Relaxed structures: LaTa3O9

In LaTa3O9, one O atom in 18 (site 2 of 7) was replaced by N or Cl. All runs used one cell of 26 atoms, in which the atoms and the lattice relaxed.

LaTa3O9 (C2/m), relaxed in PBEsol (Quantum ESPRESSO):
{"group": "C2/m", "cell": {"a": 16.638, "b": 5.54, "c": 9.67, "beta": 125.05}, "sites": [["La", "4i", 0.1681, 0.5, 0.0008], ["O", "2b", 0, 0.5, 0], ["O", "2c", 0, 0, 0.5], ["O", "4i", 0.1653, 0.5, 0.4965], ["O", "4i", 0.1756, 0, 0.0002], ["O", "8j", 0.0098, 0.2598, 0.7689], ["O", "8j", 0.1648, 0.2594, 0.2317], ["O", "8j", 0.1739, 0.2503, 0.772], ["Ta", "4i", 0.0767, 0, 0.7412], ["Ta", "4i", 0.0843, 0.5, 0.2514], ["Ta", "4i", 0.2478, 0.5, 0.7358]]}

N substituting for O (site 2 of 7) in LaTa3O9 (C2/m), 1 in 18, spin-polarized, relaxed in PBEsol (Quantum ESPRESSO):
26
Lattice="0 -5.5313 0 -8.3352 2.7656 -0.0017 -2.7754 2.7656 -7.977" pbc="T T T"
O -8.179 0 -7.975
La -5.574 0 -7.966
La -8.312 2.766 -7.972
O -5.721 2.766 -7.944
O -4.24 -1.324 -6.154
O -4.24 1.324 -6.154
O -6.948 -1.379 -6.14
O -9.65 1.439 -6.148
O -6.948 1.379 -6.14
O -9.65 4.093 -6.148
Ta -2.77 0 -5.994
Ta -8.374 0 -5.86
Ta -5.501 2.766 -5.895
O -5.527 -2.766 -3.982
O -8.352 0 -3.97
N -2.823 0 -4.023
Ta -5.605 -2.766 -2.066
Ta -2.724 0 -2.07
Ta -8.331 0 -2.01
O -1.44 -4.104 -1.856
O -1.44 -1.427 -1.856
O -6.873 -1.329 -1.86
O -6.873 1.329 -1.86
O -4.166 -1.38 -1.801
O -4.166 1.38 -1.801
O -8.342 0 -0.046

Cl substituting for O (site 2 of 7) in LaTa3O9 (C2/m), 1 in 18, relaxed in PBEsol (Quantum ESPRESSO):
26
Lattice="0 -5.5372 0 -8.3131 2.7686 -0.0165 -2.7824 2.7686 -8.1894" pbc="T T T"
O -8.287 0 -8.152
La -5.661 0 -8.103
O -5.613 2.769 -8.126
O -6.933 -1.403 -6.362
O -4.241 -1.353 -6.42
Ta -2.783 0 -6.448
O -6.933 1.403 -6.362
O -4.241 1.353 -6.42
O -9.683 1.436 -6.255
O -9.683 4.101 -6.255
Ta -8.397 0 -6.098
Ta -5.494 2.769 -5.977
O -8.281 0 -4.153
O -5.405 -2.769 -4.066
Cl -3.412 0 -4.063
Ta -8.249 0 -2.251
Ta -5.532 -2.769 -2.115
O -6.819 -1.335 -1.98
O -6.819 1.335 -1.98
O -1.364 -4.11 -1.934
O -1.364 -1.427 -1.934
Ta -2.614 0 -1.816
O -4.123 -1.407 -1.665
O -4.123 1.407 -1.665
O -8.198 0 -0.137
La -5.537 0 -0.046
